Relaxed structures: CuBC4N4

In CuBC4N4, one Cu atom in 4 was replaced by Co, As or In. All runs used one cell of 40 atoms, in which the atoms and the lattice relaxed.

Co substituting for Cu in CuBC4N4 (P-43m), 1 in 4, spin-polarized, relaxed in r2SCAN:
{"group": "I-43m", "cell": {"a": 10.76}, "sites": [["B", "8c", 0.2491, 0.2491, 0.7509], ["C", "8c", 0.1643, 0.1643, 0.8357], ["C", "24g", 0.1645, 0.3343, 0.6657], ["Co", "2a", 0, 0, 0], ["Cu", "6b", 0, 0, 0.5], ["N", "8c", 0.1022, 0.1022, 0.8978], ["N", "24g", 0.103, 0.3963, 0.6037]]}

Co substituting for Cu in CuBC4N4 (P-43m), 1 in 4, spin-polarized, relaxed in PBEsol:
{"group": "I-43m", "cell": {"a": 10.721}, "sites": [["B", "8c", 0.2487, 0.2487, 0.7513], ["C", "8c", 0.1637, 0.1637, 0.8363], ["C", "24g", 0.164, 0.3341, 0.6659], ["Co", "2a", 0, 0, 0], ["Cu", "6b", 0, 0, 0.5], ["N", "8c", 0.101, 0.101, 0.899], ["N", "24g", 0.1022, 0.3969, 0.6031]]}

In substituting for Cu in CuBC4N4 (P-43m), 1 in 4, spin-polarized, relaxed in r2SCAN:
{"group": "I-43m", "cell": {"a": 10.865}, "sites": [["B", "8c", 0.2441, 0.2441, 0.2441], ["C", "8c", 0.1723, 0.1723, 0.8277], ["C", "24g", 0.1603, 0.1603, 0.3294], ["Cu", "6b", 0, 0, 0.5], ["In", "2a", 0, 0, 0], ["N", "8c", 0.11, 0.11, 0.89], ["N", "24g", 0.1013, 0.1013, 0.3951]]}

In substituting for Cu in CuBC4N4 (P-43m), 1 in 4, spin-polarized, relaxed in PBEsol:
{"group": "I-43m", "cell": {"a": 10.84}, "sites": [["B", "8c", 0.2435, 0.2435, 0.2435], ["C", "8c", 0.1728, 0.1728, 0.8272], ["C", "24g", 0.1598, 0.1598, 0.3291], ["Cu", "6b", 0, 0, 0.5], ["In", "2a", 0, 0, 0], ["N", "8c", 0.1101, 0.1101, 0.8899], ["N", "24g", 0.1004, 0.1004, 0.3956]]}
